Relaxed structures: PtAl

In PtAl, every Pt atom was replaced by Ru, Rh or Ir. Each began in the structure of PtAl, and the atoms and the lattice relaxed within its symmetry.

PtAl (P4/nmm), relaxed in LDA (our DFT code):
{"group": "P4/nmm", "origin": 2, "cell": {"a": 3.98, "c": 3.62}, "sites": [["Al", "2a", 0.25, 0.75, 0], ["Pt", "2c", 0.25, 0.25, 0.5768]]}

PtAl (P4/nmm), relaxed in r2SCAN+SOC (our DFT code):
{"group": "P4/nmm", "origin": 2, "cell": {"a": 4.016, "c": 3.654}, "sites": [["Al", "2a", 0.25, 0.75, 0], ["Pt", "2c", 0.25, 0.25, 0.5789]]}

PtAl (P4/nmm), relaxed in OFR2 (VASP):
{"group": "P4/nmm", "origin": 2, "cell": {"a": 4.003, "c": 3.662}, "sites": [["Al", "2a", 0.25, 0.75, 0], ["Pt", "2c", 0.25, 0.25, 0.5803]]}

RuAl (P4/mmm), relaxed in OFR2 (VASP):
{"group": "P4/mmm", "cell": {"a": 2.98, "c": 2.968}, "sites": [["Al", "1a", 0, 0, 0], ["Ru", "1d", 0.5, 0.5, 0.5]]}

IrAl (P4/mmm), relaxed in r2SCAN (VASP):
{"group": "P4/mmm", "cell": {"a": 2.996, "c": 2.991}, "sites": [["Al", "1a", 0, 0, 0], ["Ir", "1d", 0.5, 0.5, 0.5]]}

IrAl (started in P4/mmm), relaxed in PBEsol (VASP):
{"group": "Pm-3m", "cell": {"a": 2.991}, "sites": [["Al", "1a", 0, 0, 0], ["Ir", "1b", 0.5, 0.5, 0.5]]}

IrAl (P4/mmm), relaxed in LDA (our DFT code):
{"group": "P4/mmm", "cell": {"a": 2.972, "c": 2.964}, "sites": [["Al", "1a", 0, 0, 0], ["Ir", "1d", 0.5, 0.5, 0.5]]}

IrAl (P4/mmm), relaxed in r2SCAN+SOC (our DFT code):
{"group": "P4/mmm", "cell": {"a": 2.995, "c": 2.989}, "sites": [["Al", "1a", 0, 0, 0], ["Ir", "1d", 0.5, 0.5, 0.5]]}

IrAl (P4/mmm), relaxed in OFR2 (VASP):
{"group": "P4/mmm", "cell": {"a": 2.993, "c": 2.984}, "sites": [["Al", "1a", 0, 0, 0], ["Ir", "1d", 0.5, 0.5, 0.5]]}
